Crystal record: Tl3InS4 (I422)

Tl3InS4 was built from TlSe (I4/mcm) by replacing Se by S, then replacing 25% of the Tl by In in an ordered pattern.

r2SCAN: meta-GGA DFT (our DFT code), gave the structure
mBJ: DFT with a model potential (VASP), at the r2SCAN geometry
PBEsol: plane-wave DFT (our DFT code), relaxed for itself

Computing times, on virtual CPUs of a shared Intel Xeon (Granite Rapids) server
Method | k-points | One run
r2SCAN (our DFT code) | 5×5×5 | 1.7 min on 1 CPU
r2SCAN (GPAW) | 5×5×5 | not given
PBEsol (our DFT code) | 5×5×5 | 49 s on 1 CPU
mBJ (VASP) | 5×5×5 | not given
One run is the wall time to compute the 8-atom cell from scratch, at fixed geometry with those k-points, plus any analysis of its bands, orbitals and charges, which differs between methods.

A machine-learned potential finds that this structure, once disturbed, distorts and gains at least 10 meV per atom. Spin-orbit coupling is left out of the properties listed below, though the crystal holds Tl. The formation energy's elemental references include the S8 molecule.

The crystal is tetragonal (I422). Its primitive cell in POSCAR format:
Tl3InS4
1.0
-3.9252 3.9252 3.4343
3.9252 -3.9252 3.4343
3.9252 3.9252 -3.4343
S In Tl
4 1 3
Direct
0.1728 0.6728 0.8455
0.3272 0.1728 0.5
0.6728 0.8272 0.5
0.8272 0.3272 0.1545
0.75 0.75 0
0.25 0.25 0
0.75 0.25 0.5
0.25 0.75 0.5

At 0 K, PBEsol finds it unstable, with imaginary vibration at the zone centre (down to 42i cm⁻¹).

Property | Method and value
Band gap (eV) | r2SCAN gives 0.43, mBJ gives 0.65, PBEsol gives 0.00
Formation energy (eV/atom) | r2SCAN gives −0.288, PBEsol gives −0.185
Volume per atom (Å³) | r2SCAN gives 26.46, PBEsol gives 24.95
Harmonic-mean electron mass (m_e) | r2SCAN gives 0.294, mBJ gives 0.361
Harmonic-mean hole mass (m_e) | r2SCAN gives 0.54, mBJ gives 0.65

In r2SCAN the gap is indirect; the valence edge is mainly S p and In s; the conduction edge is mainly S p and Tl s. Local-orbital vdW-DF in the program SIESTA disagrees on the volume per atom, giving 29.98 Å³.